Crystal record: CsBe3MnF9 (P-6c2)

The starting structure is that of RbBe3ZnF9 (P-6c2), with Zn replaced by Mn, and Rb replaced by Cs.

VASP relaxed the atoms and the lattice in PBE+U, with PBE PAW potentials (Be, F, Mn_pv, Cs_sv), a 520 eV cutoff, Gaussian smearing of 0.05 eV, U = 3.9 eV on Mn d and 4×4×2 k-points along the computed cell's own vectors. r2SCAN was run once at that geometry, with no U, from the same starting spins. The spins are collinear and spin–orbit coupling is left out, so no moment has an orbital part. An atom's moment is the part within a sphere round it, so the atoms' moments needn't add up to the cell's. In a test, such moments on V to Ni lay typically 0.2 to 0.4 μB from measured ordered moments. In a test, a search of spin orders like the one below ended with antiparallel spins for three in four known antiferromagnets, and with parallel ones for seven in eight ferromagnets.

Computing times, on virtual CPUs of a shared Intel Xeon server
Method | k-points | Work | Runs | Total CPU time
PBE+U (VASP) | 4×4×2 | 1 cell of 28 atoms, relaxed | 3 | 82 min
r2SCAN (VASP) | 4×4×2 | 1 cell of 28 atoms, fixed geometry | 1 | 80 min
A total includes any relaxation, mostly from another method's geometry, and further runs for band edges, spin states, other properties or references, whose cells and meshes can differ.

The PBE+U formation energy is against the pure elements, each relaxed by the same method but with no U on Mn. It includes the fitted corrections of Wang et al. (2021) that the Materials Project uses: −0.462 eV for each F and −1.668 eV for each Mn. In a test on known compounds, such values lay typically 0.05 eV per atom from measured enthalpies, and over 0.18 in one case of ten. It doesn't show whether the crystal is stable against other compounds.

The crystal is hexagonal (P-6c2). Its 28-atom cell in fractional coordinates:
a, b, c = 7.001, 7.001, 10.072 Å; α, β, γ = 90°, 90°, 120°
Be 0.5337 0.5967 0.25
Be 0.5337 0.9371 0.75
Be 0.0629 0.5967 0.75
Be 0.4033 0.4663 0.75
Be 0.4033 0.9371 0.25
Be 0.0629 0.4663 0.25
F 0.4296 0.3574 0.6232
F 0.9278 0.5704 0.6232
F 0.6426 0.0722 0.6232
F 0.6426 0.5704 0.3768
F 0.5679 0.8417 0.25
F 0.2738 0.4321 0.25
F 0.1583 0.7262 0.25
F 0.1583 0.4321 0.75
F 0.2738 0.8417 0.75
F 0.5679 0.7262 0.75
F 0.6426 0.5704 0.1232
F 0.9278 0.3574 0.3768
F 0.4296 0.0722 0.3768
F 0.4296 0.0722 0.1232
F 0.9278 0.3574 0.1232
F 0.4296 0.3574 0.8768
F 0.9278 0.5704 0.8768
F 0.6426 0.0722 0.8768
Mn 0.6667 0.3333 0.5
Mn 0.6667 0.3333 0
Cs 0 0 0.5
Cs 0 0 0

Spin moments in μB, in the same order of atoms:
PBE+U: 0.00 0.00 0.00 0.00 0.00 0.00 0.02 0.02 0.02 0.02 0.00 0.00 0.00 0.00 0.00 0.00 0.02 0.02 0.02 0.02 0.02 0.02 0.02 0.02 4.69 4.69 0.00 0.00
r2SCAN: 0.00 0.00 0.00 0.00 0.00 0.00 0.02 0.02 0.02 0.02 0.00 0.00 0.00 0.00 0.00 0.00 0.02 0.02 0.02 0.02 0.02 0.02 0.02 0.02 4.65 4.65 0.00 0.00

Property | Method and value
Net spin moment of the 28-atom cell | PBE+U gives 10.00 μB, r2SCAN gives 10.00 μB
Formation energy | PBE+U gives −3.413 eV/atom
Volume | PBE+U gives 15.27 Å³ per atom

In PBE+U the state given has parallel spins, and a gap at the computed k-points. Its spins started with sizes of 5 μB on Mn. The crystal was first relaxed from a start with parallel spins, and one other pattern of signs was then tried at that geometry. The first state is the one given. The other had antiparallel spins that cancel, and lay within 1 meV per atom of Mn of it, above or below. So small a difference leaves the true order open. The relaxation kept the symmetry of the atoms and their starting spins. Any distortions of under 0.02 Å were then averaged out.